Relaxed structures: FePd

In FePd, every Pd atom was replaced by Mn or Ni. Each began in the structure of FePd, and the atoms and the lattice relaxed within its symmetry.

FePd (Pmma), spin-polarized, relaxed in PBEsol (VASP):
{"group": "Pmma", "cell": {"a": 4.311, "b": 2.665, "c": 4.589}, "sites": [["Fe", "2e", 0.25, 0, 0.8288], ["Pd", "2f", 0.25, 0.5, 0.3184]]}

FePd (Pmma), spin-polarized, relaxed in LDA (GPAW):
{"group": "Pmma", "cell": {"a": 4.254, "b": 2.636, "c": 4.543}, "sites": [["Fe", "2e", 0.25, 0, 0.8307], ["Pd", "2f", 0.25, 0.5, 0.3193]]}

FeMn (Pmma), relaxed in PBEsol (VASP):
{"group": "Pmma", "cell": {"a": 3.88, "b": 2.444, "c": 4.228}, "sites": [["Fe", "2e", 0.25, 0, 0.8305], ["Mn", "2f", 0.25, 0.5, 0.3327]]}

FeNi (Pmma), spin-polarized, relaxed in PBEsol (VASP):
{"group": "Pmma", "cell": {"a": 4.051, "b": 2.472, "c": 4.306}, "sites": [["Fe", "2e", 0.25, 0, 0.8258], ["Ni", "2f", 0.25, 0.5, 0.3276]]}

FeNi (Pmma), spin-polarized, relaxed in LDA (GPAW):
{"group": "Pmma", "cell": {"a": 3.97, "b": 2.414, "c": 4.277}, "sites": [["Fe", "2e", 0.25, 0, 0.8339], ["Ni", "2f", 0.25, 0.5, 0.3342]]}

FeNi (Pmma), held on the lattice of FePd, spin-polarized, relaxed in PBEsol (VASP):
{"group": "Pmma", "cell": {"a": 4.311, "b": 2.665, "c": 4.589}, "sites": [["Fe", "2e", 0.25, 0, 0.8131], ["Ni", "2f", 0.25, 0.5, 0.3202]]}

FeNi (Pmma), held on the lattice of FePd, spin-polarized, relaxed in LDA (GPAW):
{"group": "Pmma", "cell": {"a": 4.254, "b": 2.636, "c": 4.543}, "sites": [["Fe", "2e", 0.25, 0, 0.8184], ["Ni", "2f", 0.25, 0.5, 0.3225]]}
